Relaxed structures: Cd2Zn3Se3Te2

In Cd2Zn3Se3Te2, every Cd atom was replaced by Be, Mg or Pb. Each began in the structure of Cd2Zn3Se3Te2, and the atoms and the lattice relaxed within its symmetry.

Cd2Zn3Se3Te2 (R3m), relaxed in HSE06 (our DFT code):
{"group": "R3m", "cell": {"a": 4.272, "c": 52.725}, "sites": [["Cd", "3a", 0, 0, 0.3995], ["Cd", "3a", 0, 0, 0.5973], ["Se", "3a", 0, 0, 0.1532], ["Se", "3a", 0, 0, 0.547], ["Se", "3a", 0, 0, 0.9487], ["Te", "3a", 0, 0, 0.3463], ["Te", "3a", 0, 0, 0.7562], ["Zn", "3a", 0, 0, 0.2], ["Zn", "3a", 0, 0, 0.8065], ["Zn", "3a", 0, 0, 0.9953]]}

Cd2Zn3Se3Te2 (R3m), relaxed in vdW-DF-cx (SIESTA):
{"group": "R3m", "cell": {"a": 4.285, "c": 52.879}, "sites": [["Cd", "3a", 0, 0, 0.4027], ["Cd", "3a", 0, 0, 0.6006], ["Se", "3a", 0, 0, 0.0516], ["Se", "3a", 0, 0, 0.453], ["Se", "3a", 0, 0, 0.8468], ["Te", "3a", 0, 0, 0.2438], ["Te", "3a", 0, 0, 0.6537], ["Zn", "3a", 0, 0, 0.0048], ["Zn", "3a", 0, 0, 0.1933], ["Zn", "3a", 0, 0, 0.7997]]}

Be2Zn3Se3Te2 (R3m), relaxed in HSE06 (our DFT code):
{"group": "R3m", "cell": {"a": 4.011, "c": 49.267}, "sites": [["Be", "3a", 0, 0, 0.3995], ["Be", "3a", 0, 0, 0.5986], ["Se", "3a", 0, 0, 0.1534], ["Se", "3a", 0, 0, 0.5537], ["Se", "3a", 0, 0, 0.9449], ["Te", "3a", 0, 0, 0.3503], ["Te", "3a", 0, 0, 0.749], ["Zn", "3a", 0, 0, 0.2033], ["Zn", "3a", 0, 0, 0.8028], ["Zn", "3a", 0, 0, 0.9946]]}

Be2Zn3Se3Te2 (R3m), relaxed in PBEsol (our DFT code):
{"group": "R3m", "cell": {"a": 3.977, "c": 48.771}, "sites": [["Be", "3a", 0, 0, 0.3996], ["Be", "3a", 0, 0, 0.5988], ["Se", "3a", 0, 0, 0.1534], ["Se", "3a", 0, 0, 0.5535], ["Se", "3a", 0, 0, 0.9448], ["Te", "3a", 0, 0, 0.3501], ["Te", "3a", 0, 0, 0.7493], ["Zn", "3a", 0, 0, 0.2032], ["Zn", "3a", 0, 0, 0.8029], ["Zn", "3a", 0, 0, 0.9944]]}

Be2Zn3Se3Te2 (R3m), relaxed in r2SCAN (our DFT code):
{"group": "R3m", "cell": {"a": 4.006, "c": 49.102}, "sites": [["Be", "3a", 0, 0, 0.4015], ["Be", "3a", 0, 0, 0.6004], ["Se", "3a", 0, 0, 0.0551], ["Se", "3a", 0, 0, 0.4467], ["Se", "3a", 0, 0, 0.8466], ["Te", "3a", 0, 0, 0.2506], ["Te", "3a", 0, 0, 0.65], ["Zn", "3a", 0, 0, 0.0055], ["Zn", "3a", 0, 0, 0.1969], ["Zn", "3a", 0, 0, 0.7968]]}

Mg2Zn3Se3Te2 (R3m), relaxed in HSE06 (our DFT code) (doubtful: two programs disagree under PBEsol):
{"group": "R3m", "cell": {"a": 4.228, "c": 52.183}, "sites": [["Mg", "3a", 0, 0, 0.3998], ["Mg", "3a", 0, 0, 0.5979], ["Se", "3a", 0, 0, 0.1536], ["Se", "3a", 0, 0, 0.5484], ["Se", "3a", 0, 0, 0.9471], ["Te", "3a", 0, 0, 0.3463], ["Te", "3a", 0, 0, 0.7555], ["Zn", "3a", 0, 0, 0.2009], ["Zn", "3a", 0, 0, 0.8063], ["Zn", "3a", 0, 0, 0.9943]]}

Mg2Zn3Se3Te2 (R3m), relaxed in PBEsol (our DFT code) (doubtful: two programs disagree under PBEsol):
{"group": "R3m", "cell": {"a": 4.186, "c": 51.842}, "sites": [["Mg", "3a", 0, 0, 0.4024], ["Mg", "3a", 0, 0, 0.6003], ["Se", "3a", 0, 0, 0.0527], ["Se", "3a", 0, 0, 0.4521], ["Se", "3a", 0, 0, 0.8464], ["Te", "3a", 0, 0, 0.2439], ["Te", "3a", 0, 0, 0.654], ["Zn", "3a", 0, 0, 0.0058], ["Zn", "3a", 0, 0, 0.1933], ["Zn", "3a", 0, 0, 0.7993]]}

Mg2Zn3Se3Te2 (R3m), relaxed in r2SCAN (our DFT code) (doubtful: two programs disagree under PBEsol):
{"group": "R3m", "cell": {"a": 4.213, "c": 52.01}, "sites": [["Mg", "3a", 0, 0, 0.3999], ["Mg", "3a", 0, 0, 0.5978], ["Se", "3a", 0, 0, 0.1536], ["Se", "3a", 0, 0, 0.5482], ["Se", "3a", 0, 0, 0.9471], ["Te", "3a", 0, 0, 0.3461], ["Te", "3a", 0, 0, 0.7557], ["Zn", "3a", 0, 0, 0.2008], ["Zn", "3a", 0, 0, 0.8065], ["Zn", "3a", 0, 0, 0.9942]]}

Pb2Zn3Se3Te2 (R3m), unstable to distortion according to a learned potential, relaxed in PBEsol (our DFT code):
{"group": "R3m", "cell": {"a": 4.164, "c": 59.836}, "sites": [["Pb", "3a", 0, 0, 0.4014], ["Pb", "3a", 0, 0, 0.5945], ["Se", "3a", 0, 0, 0.1531], ["Se", "3a", 0, 0, 0.5397], ["Se", "3a", 0, 0, 0.9531], ["Te", "3a", 0, 0, 0.3436], ["Te", "3a", 0, 0, 0.7644], ["Zn", "3a", 0, 0, 0.1953], ["Zn", "3a", 0, 0, 0.8099], ["Zn", "3a", 0, 0, 0.9949]]}

Pb2Zn3Se3Te2 (R3m), unstable to distortion according to a learned potential, relaxed in r2SCAN (our DFT code):
{"group": "R3m", "cell": {"a": 4.194, "c": 60.678}, "sites": [["Pb", "3a", 0, 0, 0.4051], ["Pb", "3a", 0, 0, 0.5981], ["Se", "3a", 0, 0, 0.047], ["Se", "3a", 0, 0, 0.4607], ["Se", "3a", 0, 0, 0.847], ["Te", "3a", 0, 0, 0.2355], ["Te", "3a", 0, 0, 0.6568], ["Zn", "3a", 0, 0, 0.0051], ["Zn", "3a", 0, 0, 0.1899], ["Zn", "3a", 0, 0, 0.8048]]}

Pb2Zn3Se3Te2 (R3m), unstable to distortion according to a learned potential, relaxed in vdW-DF-cx (SIESTA):
{"group": "R3m", "cell": {"a": 4.236, "c": 60.445}, "sites": [["Pb", "3a", 0, 0, 0.401], ["Pb", "3a", 0, 0, 0.5942], ["Se", "3a", 0, 0, 0.1531], ["Se", "3a", 0, 0, 0.5403], ["Se", "3a", 0, 0, 0.9527], ["Te", "3a", 0, 0, 0.3443], ["Te", "3a", 0, 0, 0.7639], ["Zn", "3a", 0, 0, 0.1954], ["Zn", "3a", 0, 0, 0.81], ["Zn", "3a", 0, 0, 0.995]]}

Pb2Zn3Se3Te2 (R3m), held on the lattice of Cd2Zn3Se3Te2, relaxed in HSE06 (our DFT code):
{"group": "R3m", "cell": {"a": 4.272, "c": 52.728}, "sites": [["Pb", "3a", 0, 0, 0.4062], ["Pb", "3a", 0, 0, 0.5992], ["Se", "3a", 0, 0, 0.0488], ["Se", "3a", 0, 0, 0.462], ["Se", "3a", 0, 0, 0.8478], ["Te", "3a", 0, 0, 0.2357], ["Te", "3a", 0, 0, 0.6581], ["Zn", "3a", 0, 0, 0.0035], ["Zn", "3a", 0, 0, 0.1867], ["Zn", "3a", 0, 0, 0.8021]]}

Pb2Zn3Se3Te2 (R3m), held on the lattice of Cd2Zn3Se3Te2, relaxed in PBEsol (our DFT code):
{"group": "R3m", "cell": {"a": 4.22, "c": 52.154}, "sites": [["Pb", "3a", 0, 0, 0.4007], ["Pb", "3a", 0, 0, 0.5927], ["Se", "3a", 0, 0, 0.1526], ["Se", "3a", 0, 0, 0.5368], ["Se", "3a", 0, 0, 0.9511], ["Te", "3a", 0, 0, 0.3418], ["Te", "3a", 0, 0, 0.765], ["Zn", "3a", 0, 0, 0.1987], ["Zn", "3a", 0, 0, 0.8142], ["Zn", "3a", 0, 0, 0.9964]]}

Pb2Zn3Se3Te2 (R3m), held on the lattice of Cd2Zn3Se3Te2, relaxed in r2SCAN (our DFT code):
{"group": "R3m", "cell": {"a": 4.253, "c": 52.575}, "sites": [["Pb", "3a", 0, 0, 0.4006], ["Pb", "3a", 0, 0, 0.5934], ["Se", "3a", 0, 0, 0.1525], ["Se", "3a", 0, 0, 0.5376], ["Se", "3a", 0, 0, 0.9514], ["Te", "3a", 0, 0, 0.3417], ["Te", "3a", 0, 0, 0.7646], ["Zn", "3a", 0, 0, 0.1982], ["Zn", "3a", 0, 0, 0.8135], ["Zn", "3a", 0, 0, 0.9965]]}
